Relaxed structures: ZrAl3

Films of ZrAl3 with (100) faces were cut to different thicknesses. Each has the bulk's composition, and bare surfaces. The in-plane lattice was held at the bulk's, and all atoms relaxed.

The (100) surface of ZrAl3 (I4/mmm), 4.0 Å film, relaxed in r2SCAN (VASP):
16
Lattice="17.2213 0 0 0 3.9976 0 0 0 14.9935" pbc="T T F"
Al 8.611 0 5.97
Zr 6.554 1.999 6.249
Zr 10.667 1.999 6.249
Al 4.44 0 6.7
Al 12.782 0 6.7
Al 0 0 6.767
Al 1.79 1.999 6.804
Al 15.431 1.999 6.804
Al 6.821 0 8.189
Al 10.401 0 8.189
Al 8.611 1.999 8.227
Al 4.171 1.999 8.293
Al 13.05 1.999 8.293
Zr 2.057 0 8.745
Zr 15.165 0 8.745
Al 0 1.999 9.023

The (100) surface of ZrAl3 (I4/mmm), 6.0 Å film, relaxed in r2SCAN (VASP):
24
Lattice="17.2213 0 0 0 3.9976 0 0 0 16.987" pbc="T T F"
Al 0 0 6.384
Al 8.611 0 6.468
Al 2.254 1.999 6.496
Zr 6.518 1.999 6.507
Zr 10.703 1.999 6.507
Al 14.968 1.999 6.496
Al 4.301 0 6.557
Al 12.92 0 6.557
Zr 1.993 0 8.493
Al 6.491 0 8.493
Al 10.73 0 8.493
Zr 15.228 0 8.493
Al 0 1.999 8.493
Al 4.267 1.999 8.493
Al 8.611 1.999 8.493
Al 12.954 1.999 8.493
Al 4.301 0 10.43
Al 12.92 0 10.43
Al 8.611 0 10.519
Al 2.254 1.999 10.491
Zr 6.518 1.999 10.48
Zr 10.703 1.999 10.48
Al 14.968 1.999 10.491
Al 0 0 10.603

The (100) surface of ZrAl3 (I4/mmm), 8.0 Å film, relaxed in r2SCAN (VASP):
32
Lattice="17.2213 0 0 0 3.9976 0 0 0 18.9804" pbc="T T F"
Al 0 0 6.427
Al 8.611 0 6.359
Zr 6.474 1.999 6.432
Zr 10.748 1.999 6.432
Al 2.182 1.999 6.512
Al 15.039 1.999 6.512
Al 4.242 0 6.562
Al 12.979 0 6.562
Al 8.611 1.999 8.348
Al 6.476 0 8.405
Al 10.745 0 8.405
Al 4.279 1.999 8.489
Al 12.942 1.999 8.489
Zr 1.99 0 8.569
Zr 15.232 0 8.569
Al 0 1.999 8.559
Al 8.611 0 10.421
Zr 6.621 1.999 10.412
Zr 10.6 1.999 10.412
Al 4.331 0 10.492
Al 12.89 0 10.492
Al 0 0 10.633
Al 2.134 1.999 10.576
Al 15.087 1.999 10.576
Al 4.369 1.999 12.418
Al 12.853 1.999 12.418
Zr 2.137 0 12.548
Al 6.428 0 12.469
Al 10.793 0 12.469
Zr 15.084 0 12.548
Al 0 1.999 12.622
Al 8.611 1.999 12.554

The (100) surface of ZrAl3 (I4/mmm), 10.0 Å film, relaxed in r2SCAN (VASP):
40
Lattice="17.2213 0 0 0 3.9976 0 0 0 20.9739" pbc="T T F"
Al 0 0 6.311
Al 8.611 0 6.393
Al 2.209 1.999 6.453
Zr 6.496 1.999 6.481
Zr 10.725 1.999 6.481
Al 15.012 1.999 6.453
Al 4.271 0 6.557
Al 12.95 0 6.557
Al 6.454 0 8.446
Al 10.768 0 8.446
Al 0 1.999 8.419
Al 8.611 1.999 8.406
Zr 1.998 0 8.504
Zr 15.224 0 8.504
Al 4.288 1.999 8.49
Al 12.933 1.999 8.49
Al 0 0 10.487
Al 4.326 0 10.487
Al 8.611 0 10.487
Al 12.896 0 10.487
Al 2.163 1.999 10.487
Zr 6.605 1.999 10.487
Zr 10.617 1.999 10.487
Al 15.059 1.999 10.487
Zr 1.998 0 12.47
Al 6.454 0 12.528
Al 10.768 0 12.528
Zr 15.224 0 12.47
Al 4.288 1.999 12.484
Al 12.933 1.999 12.484
Al 0 1.999 12.555
Al 8.611 1.999 12.568
Al 4.271 0 14.417
Al 12.95 0 14.417
Al 2.209 1.999 14.521
Zr 6.496 1.999 14.493
Zr 10.725 1.999 14.493
Al 15.012 1.999 14.521
Al 8.611 0 14.58
Al 0 0 14.663
